Crystal record: IrNi3Co6Al2 (P3m1)

This crystal was built from IrNi3Cu6Al2 (P3m1; itself made from Cu3Al by substitution) by replacing Cu by Ag, then replacing Ag by Co.

We optimised the atoms and lattice with plane-wave PBEsol in our DFT code, keeping the symmetry. We then ran the hybrid HSE06 (our DFT code) on the result.

Computing times, on virtual CPUs of a shared AMD EPYC server
Method | k-points | One run
PBEsol (our DFT code) | 8×8×3 | 76 s on 1 CPU
r2SCAN (VASP) | 8×8×3 | not given
HSE06 (our DFT code) | 8×8×3 | 1.9 min on 12 CPUs
One run is the wall time to compute the 12-atom cell from scratch, at fixed geometry with those k-points, plus any analysis of its bands, orbitals and charges, which differs between methods.

A machine-learned potential finds that this structure, once disturbed, distorts and gains at least 52 meV per atom. HSE06 tends to make a metal's bands too wide and its moments too large, so a GGA is often nearer to measurement. The density of states is a broadened average over interpolated bands, and can be 20% or more from the value at the Fermi level itself. Bulk IrNi3Co6Al2 was computed with parallel spins. At its relaxed geometry under PBEsol, one antiparallel start ends about 35 meV per magnetic atom higher, and no other order was tried.

data_IrNi3Co6Al2
_symmetry_space_group_name_H-M 'P3m1'
_symmetry_Int_Tables_number 156
_cell_length_a 3.983
_cell_length_b 3.983
_cell_length_c 9.765
_cell_angle_alpha 90
_cell_angle_beta 90
_cell_angle_gamma 120
loop_
_atom_site_label
_atom_site_fract_x
_atom_site_fract_y
_atom_site_fract_z
Al1 0 0 0.0127
Al2 0.3333 0.6667 0.3227
Ni1 0 0 0.5114
Ni2 0.3333 0.6667 0.5623
Ni3 0.3333 0.6667 0.0736
Co1 0.3333 0.6667 0.815
Co2 0.6667 0.3333 0.9218
Co3 0 0 0.7723
Co4 0.6667 0.3333 0.4159
Co5 0.6667 0.3333 0.1695
Co6 0 0 0.2549
Ir1 0.6667 0.3333 0.6679

Method | Formation energy (eV/atom) | Spin moment per atom (μB) | Volume per atom (Å³) | Density of states within 0.4 eV of E_F (states/eV per atom)
PBEsol | −0.103 | 0.83 | 11.18 | 1.24
HSE06 | n/a | 1.15 | n/a | 0.39

It has no band gap in PBEsol, and the states at the Fermi level are mainly Co d and Ni d. It has none in HSE06 either. The machine-learned potential MACE-MPA-0 has no result, as it relaxes the parent to another structure.